Crystal record: HfZr3W4N4 (I4mm)

This crystal was modelled from ZrTaN (P4/nmm) by replacing 25% of the Zr by Hf in an ordered pattern, then replacing Ta by W.

Our DFT code relaxed the cell in r2SCAN, with our DFT code's soft PAW datasets, plane waves to 500 eV, Gaussian smearing of 0.1 eV. A copy was also relaxed with the hybrid HSE06 (our DFT code), PBEsol (our DFT code) and the machine-learned potential MACE-MPA-0.

Computing times, on virtual CPUs of a shared AMD EPYC server
Method | k-points | One run
r2SCAN (our DFT code) | 7×7×7 | 85 s on 1 CPU
PBEsol (our DFT code) | 7×7×7 | 47 s on 1 CPU
OFR2 (VASP) | 7×7×7 | not given
r2SCAN+SOC (our DFT code) | 7×7×7 | 2.4 min on 2 CPUs
HSE06 (our DFT code) | 7×7×7 | 3.8 min on 12 CPUs
MACE-MPA-0 | n/a | under 1 s on 1 CPU
One run is the wall time to compute the 12-atom cell from scratch, at fixed geometry with those k-points, plus any analysis of its bands, orbitals and charges, which differs between methods.

HSE06 tends to make a metal's bands too wide and its moments too large, so a GGA is often nearer to measurement. The density of states is a broadened average over interpolated bands, and can be 20% or more from the value at the Fermi level itself.

The crystal is tetragonal (I4mm). Its primitive cell in extended XYZ format, in Å:
12
Lattice="-3.2184 3.2184 0 -3.2184 -3.2184 0 3.2184 0 7.7932" pbc="T T T"
N 1.609 0 6.74
N -1.609 0 6.766
N -3.218 -1.609 1.045
N -3.218 1.609 1.045
Hf -4.828 0 1.242
Zr -1.609 0 1.245
Zr 0 1.609 6.548
Zr 0 -1.609 6.548
W 1.609 0 4.557
W -1.609 0 4.568
W -3.218 -1.609 3.227
W -3.218 1.609 3.227

At 0 K, r2SCAN finds no imaginary vibration at the zone centre.

Property | r2SCAN | HSE06 | PBEsol | MACE-MPA-0
Formation energy (eV/atom) | −1.222 | −1.156 | −1.214 | −1.074
Volume per atom (Å³) | 13.45 | 13.32 | 13.22 | 13.53
Bulk modulus (GPa) | n/a | 284 | 280 | 302
Density of states within 0.4 eV of E_F (states/eV per atom) | 0.40 | 0.33 | 0.43 | n/a
Shear modulus (GPa) | n/a | 161 | 157 | 128
Debye temperature from elasticity (K) | n/a | 493 | 487 | 444
Highest phonon at Γ (cm⁻¹) | 574 | 591 | 597 | 523

It has no band gap in r2SCAN, and the states at the Fermi level are mainly W d and Zr d. It has none in HSE06 either.